CoZn2O3 (Cmc21)

The starting structure is that of ZnO (P6_3mc), with 1/3 of the Zn replaced by Co in one ordered arrangement.

We optimised the atoms and lattice with plane-wave PBE in VASP, keeping the symmetry. We then ran revTPSS (VASP) and PBEsol (Quantum ESPRESSO) on the result.

Computing times, on virtual CPUs of a shared server
Method | k-points | One run
PBE (VASP) | 9×6×9 | 2.4 min on 16 CPUs
revTPSS (VASP) | 9×6×9 | 38 min on 16 CPUs
One run is the wall time to compute the 12-atom cell from scratch, at fixed geometry with those k-points, plus any analysis of its bands, orbitals and charges, which differs between methods.

The density of states is a broadened average over interpolated bands, and can be 20% or more from the value at the Fermi level itself. The orbitals' densities at the program's own Fermi level add up to more than the PBE density of states. Two such values in three are over 10% too low, and some by half. PBE often misses the gap of magnetic compounds like this one. The spins were started parallel.

Method | Formation energy (eV/atom) | Spin moment per atom (μB) | Volume per atom (Å³) | Density of states within 0.4 eV of E_F (states/eV per atom)
PBE | −1.171 | 0.50 | 12.24 | 0.17
revTPSS | n/a | 0.50 | n/a | 0.06
PBEsol | n/a | 0.51 | n/a | 0.33

It has no band gap in PBE, and the states at the Fermi level are mainly Co d.

In PBE an antiparallel order lies 20 meV per Co atom lower.

The crystal is orthorhombic, Cmc21 (No. 36), with a = 3.265 Å, b = 17.044 Å, c = 5.280 Å. Its sites are O 4a (0, 0.2219, 0.126), 4a (0, 0.1135, 0.617), 4a (0, 0.5547, 0.117); Co 4a (0, 0.2243, 0.503); Zn 4a (0, 0.1113, 0.998), 4a (0, 0.5568, 0.497).